Relaxed structures: Li2GaAlGe2

Shear strain was applied to Li2GaAlGe2 between [11-20] and [0001]. The strain is the decrease of the right angle between them, in hundredths of a radian. Indices refer to the conventional cell of the ordered crystal (R3m). On the cubic axes of the simpler crystal in which Al and Ga aren't told apart, [0001] is of the type <111> and [11-20] is of the type <110>. Only the atoms relaxed in the strained cells.

Li2GaAlGe2 (R3m), +1.8% shear strain between [11-20] and [0001], relaxed in PBE (GPAW):
6
Lattice="2.1372 0.0192 3.7017 4.2744 0.0385 0 -2.0744 6.9514 1.2339" pbc="T T T"
Ga 0.007 0.001 0.001
Li 2.15 1.734 1.234
Ge 2.176 4.361 1.234
Ge 4.289 0.926 2.468
Al 0.034 3.492 2.468
Li 2.172 5.266 3.701

Li2GaAlGe2 (R3m), +3.6% shear strain between [11-20] and [0001], relaxed in PBE (GPAW):
6
Lattice="2.1372 0.0385 3.7017 4.2744 0.0769 0 -2.0117 6.9321 1.2339" pbc="T T T"
Ga 0.014 0.001 0.002
Li 2.162 1.753 1.234
Ge 2.214 4.381 1.233
Ge 4.303 0.965 2.469
Al 0.068 3.492 2.468
Li 2.208 5.284 3.7

Li2GaAlGe2 (R3m), +5.4% shear strain between [11-20] and [0001], relaxed in PBE (GPAW):
6
Lattice="2.1372 0.0577 3.7017 4.2744 0.1154 0 -1.949 6.9129 1.2339" pbc="T T T"
Ga 0.021 0.001 0.004
Li 2.175 1.771 1.234
Ge 2.253 4.401 1.232
Ge 4.317 1.004 2.47
Al 0.101 3.492 2.468
Li 2.242 5.302 3.697
